Relaxed structures: Y2AlSi2

The amount of Ga in Y2AlSi2 was varied, by putting it in place of one Si atom in cells of 40, 25 and 15 atoms. In each cell the atoms and the lattice relaxed.

Y2AlSi2 (Immm), relaxed in r2SCAN:
{"group": "Immm", "cell": {"a": 4.077, "b": 5.71, "c": 8.75}, "sites": [["Al", "2a", 0, 0, 0], ["Si", "4h", 0, 0.2104, 0.5], ["Y", "4j", 0, 0.5, 0.2106]]}

Y2AlSi2 (Immm), relaxed in r2SCAN+rVV10:
{"group": "Immm", "cell": {"a": 4.069, "b": 5.695, "c": 8.732}, "sites": [["Al", "2a", 0, 0, 0], ["Si", "4h", 0, 0.2106, 0.5], ["Y", "4j", 0, 0.5, 0.2105]]}

Ga substituting for Si in Y2AlSi2 (Immm), 6.25% Ga, relaxed in r2SCAN:
{"group": "Fmm2", "cell": {"a": 16.351, "b": 17.533, "c": 11.417}, "sites": [["Al", "8b", 0.25, 0.25, 0.375], ["Al", "8c", 0, 0.2497, 0.3746], ["Al", "8d", 0.1245, 0, 0.625], ["Al", "8d", 0.1254, 0, 0.1252], ["Ga", "4a", 0, 0, 0.267], ["Si", "4a", 0, 0, 0.4818], ["Si", "4a", 0, 0, 0.7706], ["Si", "4a", 0, 0, 0.9793], ["Si", "8d", 0.2496, 0, 0.7701], ["Si", "8d", 0.2499, 0, 0.9806], ["Si", "16e", 0.1252, 0.25, 0.5197], ["Si", "16e", 0.1252, 0.2499, 0.2304], ["Y", "8c", 0, 0.1453, 0.6255], ["Y", "8c", 0, 0.1461, 0.1234], ["Y", "16e", 0.1252, 0.1051, 0.8747], ["Y", "16e", 0.126, 0.1055, 0.3758], ["Y", "16e", 0.2499, 0.145, 0.625]]}

Ga substituting for Si in Y2AlSi2 (Immm), 6.25% Ga, relaxed in PBE:
{"group": "Fmm2", "cell": {"a": 16.356, "b": 17.511, "c": 11.467}, "sites": [["Al", "8b", 0.25, 0.25, 0.125], ["Al", "8c", 0, 0.2497, 0.1246], ["Al", "8d", 0.1246, 0, 0.375], ["Al", "8d", 0.1256, 0, 0.8746], ["Ga", "4a", 0, 0, 0.0168], ["Si", "4a", 0, 0, 0.2322], ["Si", "4a", 0, 0, 0.5203], ["Si", "4a", 0, 0, 0.7294], ["Si", "8d", 0.2497, 0, 0.5201], ["Si", "8d", 0.2499, 0, 0.7307], ["Si", "16e", 0.1252, 0.2499, 0.2696], ["Si", "16e", 0.1252, 0.25, 0.9806], ["Y", "8c", 0, 0.1452, 0.3755], ["Y", "8c", 0, 0.1462, 0.8732], ["Y", "16e", 0.1251, 0.1052, 0.6247], ["Y", "16e", 0.1261, 0.1058, 0.126], ["Y", "16e", 0.25, 0.1449, 0.8751]]}

Ga substituting for Si in Y2AlSi2 (Immm), 6.25% Ga, relaxed in r2SCAN+rVV10:
{"group": "Fmm2", "cell": {"a": 16.315, "b": 17.496, "c": 11.386}, "sites": [["Al", "8b", 0.25, 0.25, 0.125], ["Al", "8c", 0, 0.2497, 0.1246], ["Al", "8d", 0.1245, 0, 0.375], ["Al", "8d", 0.1253, 0, 0.8752], ["Ga", "4a", 0, 0, 0.017], ["Si", "4a", 0, 0, 0.2319], ["Si", "4a", 0, 0, 0.5204], ["Si", "4a", 0, 0, 0.7294], ["Si", "8d", 0.2496, 0, 0.52], ["Si", "8d", 0.2499, 0, 0.7307], ["Si", "16e", 0.1252, 0.25, 0.2696], ["Si", "16e", 0.1252, 0.2499, 0.9805], ["Y", "8c", 0, 0.1453, 0.3755], ["Y", "8c", 0, 0.1461, 0.8735], ["Y", "16e", 0.1251, 0.105, 0.6247], ["Y", "16e", 0.1259, 0.1055, 0.1258], ["Y", "16e", 0.2499, 0.145, 0.375]]}

Ga substituting for Si in Y2AlSi2 (Immm), 10% Ga, relaxed in r2SCAN:
25
Lattice="6.1433 2.8515 -4.3919 -6.1433 -2.8515 -4.3919 -2.0449 8.5484 -4.3919" pbc="T T T"
Y -2.042 5.696 -11.333
Y 0.005 8.531 -10.611
Al -0.003 0.003 -8.784
Si -2.057 1.661 -8.784
Si -2.043 4.054 -8.784
Al -4.09 5.697 -8.784
Al 0.012 5.699 -8.784
Si -2.048 7.352 -8.784
Si 2.062 7.367 -8.784
Si 2.059 9.758 -8.784
Y 0.005 8.531 -6.956
Y -4.094 2.854 -6.942
Y -0.012 2.854 -6.929
Y -2.041 0.009 -6.246
Y -2.042 5.696 -6.235
Y 2.05 5.706 -6.234
Ga -4.096 -1.236 -4.392
Si -4.098 1.22 -4.392
Si -0.007 1.194 -4.392
Al -2.054 2.845 -4.392
Al 2.044 2.846 -4.392
Si 0.002 4.495 -4.392
Si 0.001 6.885 -4.392
Y -2.041 0.009 -2.538
Y -0.012 2.854 -1.855

Ga substituting for Si in Y2AlSi2 (Immm), 10% Ga, relaxed in PBE:
25
Lattice="6.1464 2.8669 -4.3842 -6.1464 -2.8669 -4.3842 -2.0457 8.5941 -4.3842" pbc="T T T"
Y -2.043 5.728 -11.31
Y 0.005 8.575 -10.593
Si -2.057 1.668 -8.768
Si -2.042 4.078 -8.768
Al -4.087 5.721 -8.768
Al 0.011 5.731 -8.768
Si -2.05 7.389 -8.768
Si 2.064 7.402 -8.768
Si 2.059 9.811 -8.768
Y -4.095 2.869 -6.928
Y -0.014 2.872 -6.913
Y 0.005 8.575 -6.944
Y -2.039 0.011 -6.239
Y -2.043 5.728 -6.227
Y 2.051 5.736 -6.224
Ga -4.097 -1.245 -4.384
Si -4.1 1.231 -4.384
Si -0.007 1.204 -4.384
Al -2.054 2.861 -4.384
Al 2.045 2.861 -4.384
Al 6.139 2.865 -4.384
Si 0.002 4.518 -4.384
Si 0.001 6.925 -4.384
Y -2.039 0.011 -2.529
Y -0.014 2.872 -1.855

Ga substituting for Si in Y2AlSi2 (Immm), 10% Ga, relaxed in r2SCAN+rVV10:
25
Lattice="6.1287 2.8448 -4.3819 -6.1287 -2.8448 -4.3819 -2.0403 8.5288 -4.3819" pbc="T T T"
Y -2.037 5.683 -11.307
Y 0.005 8.512 -10.588
Al -0.002 0.004 -8.764
Si -2.052 1.655 -8.764
Si -2.038 4.046 -8.764
Al -4.081 5.685 -8.764
Al 0.011 5.686 -8.764
Si -2.043 7.333 -8.764
Si 2.056 7.348 -8.764
Si 2.054 9.736 -8.764
Y -4.084 2.847 -6.926
Y -0.012 2.847 -6.914
Y 0.005 8.512 -6.94
Y -2.037 0.008 -6.231
Y -2.037 5.683 -6.221
Y 2.045 5.692 -6.219
Ga -4.086 -1.233 -4.382
Si -4.088 1.217 -4.382
Si -0.006 1.193 -4.382
Al -2.049 2.839 -4.382
Al 2.039 2.839 -4.382
Si 0.002 4.484 -4.382
Si 0.001 6.871 -4.382
Y -2.037 0.008 -2.532
Y -0.012 2.847 -1.85

Ga substituting for Si in Y2AlSi2 (Immm), 16.7% Ga, relaxed in r2SCAN (doubtful: the k-mesh, or the interpolation on it, may be too coarse):
{"group": "Imm2", "cell": {"a": 8.779, "b": 12.266, "c": 5.747}, "sites": [["Al", "2a", 0, 0, 0.0004], ["Al", "4d", 0, 0.3337, 0.0005], ["Ga", "2b", 0, 0.5, 0.7149], ["Si", "2b", 0, 0.5, 0.2875], ["Si", "4d", 0, 0.1668, 0.7099], ["Si", "4d", 0, 0.1671, 0.288], ["Y", "4c", 0.2079, 0, 0.5018], ["Y", "8e", 0.2114, 0.3324, 0.4992]]}

Ga substituting for Si in Y2AlSi2 (Immm), 16.7% Ga, relaxed in PBE (doubtful: the k-mesh, or the interpolation on it, may be too coarse):
{"group": "Imm2", "cell": {"a": 8.773, "b": 12.278, "c": 5.769}, "sites": [["Al", "2a", 0, 0, 0.0002], ["Al", "4d", 0, 0.3332, 0.0015], ["Ga", "2b", 0, 0.5, 0.7156], ["Si", "2b", 0, 0.5, 0.2869], ["Si", "4d", 0, 0.1669, 0.2878], ["Si", "4d", 0, 0.1669, 0.71], ["Y", "4c", 0.2077, 0, 0.5023], ["Y", "8e", 0.2117, 0.3323, 0.4986]]}

Ga substituting for Si in Y2AlSi2 (Immm), 16.7% Ga, relaxed in r2SCAN+rVV10 (doubtful: the k-mesh, or the interpolation on it, may be too coarse):
{"group": "Imm2", "cell": {"a": 8.761, "b": 12.24, "c": 5.729}, "sites": [["Al", "2a", 0, 0, 0.0004], ["Al", "4d", 0, 0.3337, 0.0004], ["Ga", "2b", 0, 0.5, 0.7152], ["Si", "2b", 0, 0.5, 0.2874], ["Si", "4d", 0, 0.1668, 0.7101], ["Si", "4d", 0, 0.1671, 0.2879], ["Y", "4c", 0.2079, 0, 0.5018], ["Y", "8e", 0.2113, 0.3325, 0.4992]]}
